Relaxed structures: Si3GeSn2

Films of Si3GeSn2 with (100) faces were cut to different thicknesses. Hydrogen caps every broken bond. Indices refer to the conventional cell of the ordered crystal (Imm2). The in-plane lattice was held at the bulk's, and all atoms relaxed.

Si3GeSn2 (Imm2), relaxed in PBEsol (Quantum ESPRESSO):
{"group": "Imm2", "cell": {"a": 4.082, "b": 4.126, "c": 17.6}, "sites": [["Ge", "2b", 0, 0.5, 0.2653], ["Si", "2a", 0, 0, 0.4847], ["Si", "2a", 0, 0, 0.8408], ["Si", "2b", 0, 0.5, 0.9123], ["Sn", "2a", 0, 0, 0.1755], ["Sn", "2b", 0, 0.5, 0.5713]]}

The (100) surface of Si3GeSn2 (Imm2), 4.1 Å film, hydrogen-capped, relaxed in r2SCAN (VASP):
24
Lattice="17.6891 0 0 0 4.1287 0 0 0 17.6575" pbc="T T F"
H 2.339 0 6.321
H 10.917 2.064 6.269
H 14.28 0 6.413
H 16.695 2.064 6.482
H 8.175 0 6.872
H 5.127 2.064 6.873
Sn 1.349 0 7.727
Ge 13.437 0 7.698
Sn 11.878 2.064 7.696
Si 17.526 2.064 7.72
Si 7.279 0 8.067
Si 6.026 2.064 8.064
Si 14.871 0 9.594
Si 16.124 2.064 9.591
Si 8.682 0 9.937
Sn 10.193 2.064 9.93
Sn 3.033 0 9.962
Ge 4.593 2.064 9.959
H 13.971 0 10.785
H 17.02 2.064 10.785
H 7.85 0 11.175
H 5.435 2.064 11.245
H 11.183 2.064 11.336
H 2.072 0 11.389

The (100) surface of Si3GeSn2 (Imm2), 4.1 Å film, hydrogen-capped, relaxed in PBEsol (Quantum ESPRESSO):
24
Lattice="17.6 0 0 0 4.1259 0 0 0 17.6575" pbc="T T F"
H 2.348 0 6.323
H 10.842 2.063 6.269
H 14.219 0 6.405
H 16.6 2.063 6.474
H 8.152 0 6.861
H 5.082 2.063 6.863
Sn 1.347 0 7.731
Ge 13.366 0 7.697
Sn 11.813 2.063 7.697
Si 17.442 2.063 7.723
Si 7.242 0 8.065
Si 5.995 2.063 8.063
Si 14.795 0 9.594
Si 16.042 2.063 9.593
Si 8.642 0 9.934
Sn 10.147 2.063 9.927
Sn 3.013 0 9.96
Ge 4.566 2.063 9.96
H 13.882 0 10.794
H 16.952 2.063 10.797
H 7.8 0 11.184
H 5.419 2.063 11.253
H 11.148 2.063 11.334
H 2.042 0 11.389

The (100) surface of Si3GeSn2 (Imm2), 6.1 Å film, hydrogen-capped, relaxed in r2SCAN (VASP):
30
Lattice="17.6891 0 0 0 4.1287 0 0 0 19.7" pbc="T T F"
H 2.066 0 6.175
H 11.166 2.064 6.171
H 8.213 0 6.748
H 14.456 0 6.668
H 5.125 2.064 6.714
H 16.497 2.064 6.743
Sn 1.265 0 7.698
Sn 11.956 2.064 7.7
Si 7.286 0 7.92
Ge 13.511 0 7.883
Si 6.03 2.064 7.901
Si 17.448 2.064 7.893
Sn 3.066 0 9.85
Si 8.618 0 9.85
Si 14.865 0 9.85
Ge 4.652 2.064 9.85
Sn 10.153 2.064 9.85
Si 16.153 2.064 9.85
Si 7.286 0 11.78
Ge 13.511 0 11.817
Si 6.03 2.064 11.799
Si 17.448 2.064 11.807
Sn 1.265 0 12.002
Sn 11.956 2.064 12
H 8.213 0 12.952
H 14.456 0 13.032
H 5.125 2.064 12.986
H 16.497 2.064 12.957
H 2.066 0 13.525
H 11.166 2.064 13.529

The (100) surface of Si3GeSn2 (Imm2), 6.1 Å film, hydrogen-capped, relaxed in PBEsol (Quantum ESPRESSO):
30
Lattice="17.6 0 0 0 4.1259 0 0 0 19.7" pbc="T T F"
H 2.068 0 6.18
H 11.092 2.063 6.175
H 8.19 0 6.741
H 14.408 0 6.665
H 5.086 2.063 6.705
H 16.389 2.063 6.738
Sn 1.255 0 7.705
Sn 11.898 2.063 7.705
Si 7.251 0 7.923
Ge 13.446 0 7.882
Si 6.002 2.063 7.904
Si 17.357 2.063 7.896
Sn 3.042 0 9.85
Si 8.582 0 9.85
Si 14.79 0 9.85
Ge 4.624 2.063 9.85
Sn 10.111 2.063 9.85
Si 16.067 2.063 9.85
Si 7.251 0 11.777
Ge 13.446 0 11.818
Si 6.002 2.063 11.796
Si 17.357 2.063 11.804
Sn 1.255 0 11.995
Sn 11.898 2.063 11.995
H 8.19 0 12.959
H 14.408 0 13.035
H 5.086 2.063 12.995
H 16.389 2.063 12.962
H 2.068 0 13.52
H 11.092 2.063 13.525

The (100) surface of Si3GeSn2 (Imm2), 8.2 Å film, hydrogen-capped, relaxed in r2SCAN (VASP):
36
Lattice="17.6891 0 0 0 4.1287 0 0 0 21.7424" pbc="T T F"
H 1.888 0 6.086
H 11.311 2.064 6.087
H 5.146 2.064 6.708
H 8.234 0 6.765
H 14.556 0 6.752
H 16.385 2.064 6.84
Sn 1.184 0 7.657
Sn 12.019 2.064 7.656
Si 7.297 0 7.931
Ge 13.563 0 7.928
Si 6.047 2.064 7.9
Si 17.382 2.064 7.951
Sn 3.048 0 9.748
Ge 4.636 2.064 9.828
Sn 10.179 2.064 9.768
Si 8.642 0 9.853
Si 14.852 0 9.945
Si 16.147 2.064 9.953
Si 7.302 0 11.79
Si 6.008 2.064 11.797
Ge 13.481 0 11.914
Si 17.487 2.064 11.89
Sn 1.335 0 11.975
Sn 11.893 2.064 11.995
Si 8.538 0 13.792
Si 14.891 0 13.843
Ge 4.718 2.064 13.814
Si 16.142 2.064 13.812
Sn 3.175 0 14.087
Sn 10.029 2.064 14.086
H 7.54 0 14.902
H 13.991 0 15.034
H 5.712 2.064 14.99
H 17.079 2.064 14.977
H 2.467 0 15.656
H 10.732 2.064 15.656

The (100) surface of Si3GeSn2 (Imm2), 8.2 Å film, hydrogen-capped, relaxed in PBEsol (Quantum ESPRESSO):
36
Lattice="17.6 0 0 0 4.1259 0 0 0 21.7424" pbc="T T F"
H 1.893 0 6.094
H 11.238 2.063 6.09
H 14.508 0 6.75
H 5.102 2.063 6.704
H 8.211 0 6.76
H 16.275 2.063 6.84
Sn 1.176 0 7.666
Sn 11.962 2.063 7.661
Si 7.259 0 7.934
Ge 13.499 0 7.93
Si 6.016 2.063 7.905
Si 17.291 2.063 7.956
Sn 3.028 0 9.754
Ge 4.609 2.063 9.833
Sn 10.133 2.063 9.766
Si 8.603 0 9.853
Si 14.781 0 9.948
Si 16.064 2.063 9.958
Si 7.264 0 11.784
Si 5.981 2.063 11.795
Ge 13.409 0 11.909
Si 17.403 2.063 11.89
Sn 1.333 0 11.976
Sn 11.828 2.063 11.989
Si 8.492 0 13.787
Si 14.816 0 13.837
Ge 4.699 2.063 13.813
Si 16.059 2.063 13.809
Sn 3.162 0 14.081
Sn 9.976 2.063 14.076
H 7.475 0 14.903
H 13.902 0 15.038
H 5.708 2.063 14.992
H 17.011 2.063 14.982
H 10.693 2.063 15.649
H 2.438 0 15.652
